Relaxed structures: ErCoSi2

Films of ErCoSi2 with (001) faces were cut to different thicknesses. Each has the bulk's composition, and bare surfaces. The in-plane lattice was held at the bulk's, and all atoms relaxed.

ErCoSi2 (Cmcm), spin-polarized, relaxed in PBEsol (VASP):
{"group": "Cmcm", "cell": {"a": 3.979, "b": 16.223, "c": 3.886}, "sites": [["Co", "4c", 0, 0.3216, 0.75], ["Er", "4c", 0, 0.1073, 0.75], ["Si", "4c", 0, 0.2488, 0.25], ["Si", "4c", 0, 0.4573, 0.75]]}

ErCoSi2 (Cmcm), spin-polarized, relaxed in rVV10+U (our DFT code):
{"group": "Cmcm", "cell": {"a": 3.996, "b": 16.31, "c": 3.958}, "sites": [["Co", "4c", 0, 0.322, 0.25], ["Er", "4c", 0, 0.1081, 0.25], ["Si", "4c", 0, 0.2499, 0.75], ["Si", "4c", 0, 0.4577, 0.25]]}

ErCoSi2 (Cmcm), spin-polarized, relaxed in r2SCAN (our DFT code):
{"group": "Cmcm", "cell": {"a": 3.971, "b": 16.203, "c": 3.918}, "sites": [["Co", "4c", 0, 0.3218, 0.25], ["Er", "4c", 0, 0.1083, 0.25], ["Si", "4c", 0, 0.2498, 0.75], ["Si", "4c", 0, 0.4572, 0.25]]}

The (001) surface of ErCoSi2 (Cmcm), 3.9 Å film, spin-polarized, relaxed in PBEsol (VASP):
8
Lattice="8.3521 0.0003 0 -0.9482 3.8648 0 0 0 14.9431" pbc="T T F"
Si 0.153 2.086 6.512
Co 2.343 2.623 6.473
Si 3.919 0.962 6.552
Er 5.737 3.456 6.576
Er 1.667 0.409 8.367
Si 7.251 1.779 8.431
Si 3.485 2.904 8.391
Co 5.061 1.242 8.47
